Relaxed structures: SrMg4La5

One point defect at a time was put into SrMg4La5: Mg vacancy (site 1 of 2); Mg-on-La antisite (13-fold site). The perfect cell has 40 atoms. Its lattice was held, and the atoms relaxed.

A neutral Mg vacancy (site 1 of 2) in SrMg4La5 (P4/mmm), 40-atom cell, relaxed in r2SCAN:
{"group": "I4mm", "cell": {"a": 8.034, "c": 42.813}, "sites": [["La", "8c", 0.2363, 0.2363, 0.0717], ["La", "8c", 0.243, 0.243, 0.7492], ["La", "8c", 0.244, 0.244, 0.1562], ["La", "8c", 0.2457, 0.2457, 0.4312], ["La", "8c", 0.248, 0.248, 0.8419], ["Mg", "2a", 0, 0, 0.2073], ["Mg", "2a", 0, 0, 0.2942], ["Mg", "2a", 0, 0, 0.3858], ["Mg", "2a", 0, 0, 0.6119], ["Mg", "2a", 0, 0, 0.6998], ["Mg", "2a", 0, 0, 0.7965], ["Mg", "2a", 0, 0, 0.8882], ["Mg", "4b", 0, 0.5, 0.1133], ["Mg", "4b", 0, 0.5, 0.2024], ["Mg", "4b", 0, 0.5, 0.2957], ["Mg", "4b", 0, 0.5, 0.3867], ["Sr", "2a", 0, 0, 0.5049], ["Sr", "2a", 0, 0, 0.9976], ["Sr", "4b", 0, 0.5, 0.0022]]}

A neutral Mg vacancy (site 1 of 2) in SrMg4La5 (P4/mmm), 40-atom cell, relaxed in PBEsol:
{"group": "I4mm", "cell": {"a": 7.849, "c": 42.113}, "sites": [["La", "8c", 0.2396, 0.2396, 0.0696], ["La", "8c", 0.2412, 0.2412, 0.156], ["La", "8c", 0.2439, 0.2439, 0.7494], ["La", "8c", 0.2489, 0.2489, 0.4328], ["La", "8c", 0.2492, 0.2492, 0.3423], ["Mg", "2a", 0, 0, 0.2068], ["Mg", "2a", 0, 0, 0.2942], ["Mg", "2a", 0, 0, 0.3878], ["Mg", "2a", 0, 0, 0.612], ["Mg", "2a", 0, 0, 0.6993], ["Mg", "2a", 0, 0, 0.7973], ["Mg", "2a", 0, 0, 0.8878], ["Mg", "4b", 0, 0.5, 0.1124], ["Mg", "4b", 0, 0.5, 0.2022], ["Mg", "4b", 0, 0.5, 0.2959], ["Mg", "4b", 0, 0.5, 0.3877], ["Sr", "2a", 0, 0, 0.5034], ["Sr", "2a", 0, 0, 0.9986], ["Sr", "4b", 0, 0.5, 0.0019]]}

A neutral Mg-on-La antisite (13-fold site) in SrMg4La5 (P4/mmm), 40-atom cell, relaxed in r2SCAN:
{"group": "I4mm", "cell": {"a": 8.034, "c": 42.813}, "sites": [["La", "2a", 0, 0, 0.0001], ["La", "2a", 0, 0, 0.093], ["La", "2a", 0, 0, 0.1802], ["La", "2a", 0, 0, 0.4084], ["La", "2a", 0, 0, 0.4986], ["La", "2a", 0, 0, 0.5924], ["La", "2a", 0, 0, 0.6829], ["La", "2a", 0, 0, 0.8188], ["La", "2a", 0, 0, 0.9012], ["La", "4b", 0, 0.5, 0.0928], ["La", "4b", 0, 0.5, 0.1826], ["La", "4b", 0, 0.5, 0.32], ["La", "4b", 0, 0.5, 0.4072], ["La", "4b", 0, 0.5, 0.4999], ["Mg", "2a", 0, 0, 0.3188], ["Mg", "8c", 0.2328, 0.2328, 0.3605], ["Mg", "8c", 0.2409, 0.2409, 0.953], ["Mg", "8c", 0.2468, 0.2468, 0.6376], ["Mg", "8c", 0.2487, 0.2487, 0.5462], ["Sr", "8c", 0.2449, 0.2449, 0.2529]]}

A neutral Mg-on-La antisite (13-fold site) in SrMg4La5 (P4/mmm), 40-atom cell, relaxed in PBEsol:
{"group": "I4mm", "cell": {"a": 7.849, "c": 42.113}, "sites": [["La", "2a", 0, 0, 0.0003], ["La", "2a", 0, 0, 0.0928], ["La", "2a", 0, 0, 0.1826], ["La", "2a", 0, 0, 0.4071], ["La", "2a", 0, 0, 0.4991], ["La", "2a", 0, 0, 0.5931], ["La", "2a", 0, 0, 0.6837], ["La", "2a", 0, 0, 0.8164], ["La", "2a", 0, 0, 0.903], ["La", "4b", 0, 0.5, 0.0929], ["La", "4b", 0, 0.5, 0.1839], ["La", "4b", 0, 0.5, 0.3183], ["La", "4b", 0, 0.5, 0.407], ["La", "4b", 0, 0.5, 0.5], ["Mg", "2a", 0, 0, 0.3176], ["Mg", "8c", 0.2384, 0.2384, 0.3601], ["Mg", "8c", 0.2443, 0.2443, 0.953], ["Mg", "8c", 0.2484, 0.2484, 0.5464], ["Mg", "8c", 0.2493, 0.2493, 0.6383], ["Sr", "8c", 0.246, 0.246, 0.2523]]}
